Computed properties of WCo2Zn (P4/mmm)

The starting structure is a calculated one from the Alexandria database (agm003176714).

Method
Structure relaxed by r2SCAN in our DFT code. Also run on that structure: the hybrid HSE06 (our DFT code) and the hybrid HISS+SOC (our DFT code). Relaxed separately: PBEsol (our DFT code).

Computing times, on virtual CPUs of a shared AMD EPYC server
Method | k-points | One run
r2SCAN (our DFT code) | 13×13×5 | 23 s on 1 CPU
r2SCAN (GPAW) | 13×13×5 | not given
PBEsol (our DFT code) | 13×13×5 | 15 s on 1 CPU
LAK (VASP) | 13×13×5 | not given
rMS-RPBEl (VASP) | 13×13×5 | not given
HSE06 (our DFT code) | 11×11×4 | 39 s on 2 CPUs
HISS+SOC (our DFT code) | 11×11×4 | 70 s on 8 CPUs
One run is the wall time to compute the 4-atom cell from scratch, at fixed geometry with those k-points, plus any analysis of its bands, orbitals and charges, which differs between methods.

The properties listed below are for a state with no moment on Co. HSE06 tends to make a metal's bands too wide and its moments too large, so a GGA is often nearer to measurement. HISS+SOC tends to make a metal's bands too wide and its moments too large, so a GGA is often nearer to measurement. HISS is a doubly range-separated hybrid on PBE, with exact exchange only at middle range. The density of states is a broadened average over interpolated bands, and can be 20% or more from the value at the Fermi level itself.

Properties
Property | Method and value
Formation energy (eV/atom) | r2SCAN gives 0.118, PBEsol gives −0.045
Volume per atom (Å³) | r2SCAN gives 12.12, PBEsol gives 12.03
Bulk modulus (GPa) | PBEsol gives 234
Density of states at E_F (states/eV per atom) | r2SCAN gives 0.63, HSE06 gives 0.45, PBEsol gives 0.70, HISS+SOC gives 0.45
Shear modulus (GPa) | PBEsol gives 112
Debye temperature from elasticity (K) | PBEsol gives 431
Highest phonon at Γ (cm⁻¹) | PBEsol gives 275

It has no band gap in r2SCAN, and the states at the Fermi level are mainly Co d and W d. It has none in HSE06 or HISS+SOC either. The machine-learned potential SevenNet-l3i5 disagrees on the shear modulus, giving 80 GPa.

Stability
At 0 K, PBEsol finds no imaginary vibration at the zone centre, though the machine-learned potential SevenNet-l3i5 finds it unstable, with imaginary vibration in a supercell of 64 atoms (down to 41i cm⁻¹). In r2SCAN it is unstable against its elements.

Structure
The crystal is tetragonal (P4/mmm). Its primitive cell in extended XYZ format, in Å:
4
Lattice="-2.7022 0 0 0 -2.7022 0 0 0 6.6401" pbc="T T T"
Co -1.351 -1.351 1.725
Co -1.351 -1.351 4.915
Zn 0 0 3.32
W 0 0 0